ZnHg3SeTe3 (P4/mmm)

ZnHg3SeTe3 was modelled from CdHg3SeTe3 (P4/mmm; itself made from HgTe by substitution) by replacing Cd by Zn.

How was it computed?
Structure relaxed by PBEsol in the program Quantum ESPRESSO. Relaxed separately: the machine-learned potential MACE-MPA-0.

Computing times, on virtual CPUs of a shared server
Method | k-points | One run
PBEsol (Quantum ESPRESSO) | 6×6×6 | 1.8 min on 6 CPUs
MACE-MPA-0 | n/a | under 1 s on 1 CPU
One run is the wall time to compute the 8-atom cell from scratch, at fixed geometry with those k-points, plus any analysis of its bands, orbitals and charges, which differs between methods.

A machine-learned potential finds that this structure, once disturbed, distorts and gains at least 157 meV per atom. The density of states is a broadened average over interpolated bands, and can be 20% or more from the value at the Fermi level itself. In a related crystal, the density of states at E_F still moved on a denser k-mesh.

Where are the atoms?
Tetragonal, P4/mmm (No. 123), with a = 5.846 Å, c = 5.889 Å
Se 1a (0, 0, 0)
Zn 1b (0, 0, 1/2)
Te 2e (0, 1/2, 1/2), 1c (1/2, 1/2, 0)
Hg 2f (0, 1/2, 0), 1d (1/2, 1/2, 1/2)

What does the calculation predict?
Method | Formation energy (eV/atom) | Volume per atom (Å³) | Bulk modulus (GPa) | Density of states at E_F (states/eV per atom)
PBEsol | −0.067 | 25.16 | n/a | 0.48
MACE-MPA-0 | −0.056 | 27.24 | 48 | n/a

It has no band gap in PBEsol.

What is known of its stability?
At 0 K, MACE-MPA-0 finds it unstable, with imaginary vibration at the zone centre (down to 108i cm⁻¹).